Relaxed structures: POCl3

In POCl3, every Cl atom was replaced by Br or I. Each began in the structure of POCl3, and the atoms and the lattice relaxed within its symmetry.

POCl3 (Pmn21), unstable to distortion according to a learned potential, relaxed in rev-vdW-DF2 (VASP):
{"group": "Pmn2_1", "cell": {"a": 9.445, "b": 5.828, "c": 5.04}, "sites": [["Cl", "2a", 0, 0.5288, 0.1386], ["Cl", "4b", 0.169, 0.1901, 0.7646], ["O", "2a", 0, 0.0272, 0.2138], ["P", "2a", 0, 0.2039, 0.0053]]}

POCl3 (Pmn21), unstable to distortion according to a learned potential, relaxed in r2SCAN+D3(BJ) (VASP):
{"group": "Pmn2_1", "cell": {"a": 9.372, "b": 5.809, "c": 5.057}, "sites": [["Cl", "2a", 0, 0.5246, 0.1355], ["Cl", "4b", 0.1686, 0.1862, 0.7674], ["O", "2a", 0, 0.0271, 0.2117], ["P", "2a", 0, 0.2017, 0.0048]]}

POBr3 (Pmn21), relaxed in rev-vdW-DF2 (VASP):
{"group": "Pmn2_1", "cell": {"a": 10.36, "b": 5.875, "c": 5.258}, "sites": [["Br", "2a", 0, 0.5833, 0.1272], ["Br", "4b", 0.1697, 0.1887, 0.7619], ["O", "2a", 0, 0.0598, 0.2248], ["P", "2a", 0, 0.2235, 0.011]]}

POBr3 (Pmn21), relaxed in r2SCAN+D3(BJ) (VASP):
{"group": "Pmn2_1", "cell": {"a": 10.274, "b": 5.893, "c": 5.294}, "sites": [["Br", "2a", 0, 0.5697, 0.127], ["Br", "4b", 0.1687, 0.1826, 0.7649], ["O", "2a", 0, 0.0534, 0.2195], ["P", "2a", 0, 0.2159, 0.0105]]}

POI3 (Pmn21), relaxed in HSE06+D3 (VASP):
{"group": "Pmn2_1", "cell": {"a": 11.793, "b": 6.151, "c": 5.644}, "sites": [["I", "2a", 0, 0.6514, 0.132], ["I", "4b", 0.1648, 0.2324, 0.7645], ["O", "2a", 0, 0.1197, 0.2121], ["P", "2a", 0, 0.2747, 0.0137]]}

POI3 (Pmn21), relaxed in rev-vdW-DF2 (VASP):
{"group": "Pmn2_1", "cell": {"a": 11.493, "b": 6.028, "c": 5.273}, "sites": [["I", "2a", 0, 0.6868, 0.1317], ["I", "4b", 0.176, 0.2427, 0.754], ["O", "2a", 0, 0.1365, 0.2345], ["P", "2a", 0, 0.2912, 0.0125]]}

POI3 (Pmn21), relaxed in r2SCAN+D3(BJ) (VASP):
{"group": "Pmn2_1", "cell": {"a": 11.588, "b": 6.063, "c": 5.355}, "sites": [["I", "2a", 0, 0.6727, 0.1308], ["I", "4b", 0.1709, 0.2376, 0.757], ["O", "2a", 0, 0.1325, 0.2283], ["P", "2a", 0, 0.2854, 0.0136]]}

POBr3 (Pmn21), held on the lattice of POCl3, relaxed in HSE06+D3 (VASP):
{"group": "Pmn2_1", "cell": {"a": 9.671, "b": 5.902, "c": 5.231}, "sites": [["Br", "2a", 0, 0.5574, 0.1404], ["Br", "4b", 0.1772, 0.1877, 0.7618], ["O", "2a", 0, 0.0426, 0.2136], ["P", "2a", 0, 0.2111, 0.0093]]}

POBr3 (Pmn21), held on the lattice of POCl3, relaxed in rev-vdW-DF2 (VASP):
{"group": "Pmn2_1", "cell": {"a": 9.446, "b": 5.827, "c": 5.041}, "sites": [["Br", "2a", 0, 0.5662, 0.1453], ["Br", "4b", 0.1838, 0.1854, 0.7511], ["O", "2a", 0, 0.0378, 0.2281], ["P", "2a", 0, 0.2091, 0.0112]]}

POBr3 (Pmn21), held on the lattice of POCl3, relaxed in r2SCAN+D3(BJ) (VASP):
{"group": "Pmn2_1", "cell": {"a": 9.372, "b": 5.804, "c": 5.066}, "sites": [["Br", "2a", 0, 0.5604, 0.1431], ["Br", "4b", 0.1827, 0.1818, 0.754], ["O", "2a", 0, 0.037, 0.2248], ["P", "2a", 0, 0.2067, 0.0109]]}
